Relaxed structures: Ga3Al2P5

In Ga3Al2P5, a fraction x of the P atoms was replaced by As. Every composition used one cell of 10 atoms with 5 of these sites, and the atoms and the lattice relaxed.

Ga3Al2As4P (Cm), relaxed in LDA (VASP):
{"group": "Cm", "cell": {"a": 13.09, "b": 3.948, "c": 9.668, "beta": 119.51}, "sites": [["Al", "2a", 0.0013, 0, 0.0085], ["Al", "2a", 0.3982, 0, 0.6001], ["As", "2a", 0.0987, 0.5, 0.6462], ["As", "2a", 0.2018, 0, 0.0512], ["As", "2a", 0.2977, 0.5, 0.4465], ["As", "2a", 0.4013, 0, 0.8542], ["Ga", "2a", 0.0954, 0.5, 0.3925], ["Ga", "2a", 0.1992, 0, 0.7984], ["Ga", "2a", 0.3057, 0.5, 0.2004], ["P", "2a", 0.0007, 0, 0.252]]}

Ga3Al2As5 (Cm), relaxed in LDA (VASP):
{"group": "Cm", "cell": {"a": 13.193, "b": 3.98, "c": 9.743, "beta": 119.53}, "sites": [["Al", "2a", 0.3993, 0, 0.5989], ["Al", "2a", 0.4999, 0.5, 0.0005], ["As", "2a", 0.0003, 0, 0.2514], ["As", "2a", 0.1004, 0.5, 0.6506], ["As", "2a", 0.2004, 0, 0.0498], ["As", "2a", 0.2993, 0.5, 0.4485], ["As", "2a", 0.3999, 0, 0.8499], ["Ga", "2a", 0.1, 0.5, 0.4008], ["Ga", "2a", 0.2002, 0, 0.8001], ["Ga", "2a", 0.3002, 0.5, 0.1995]]}
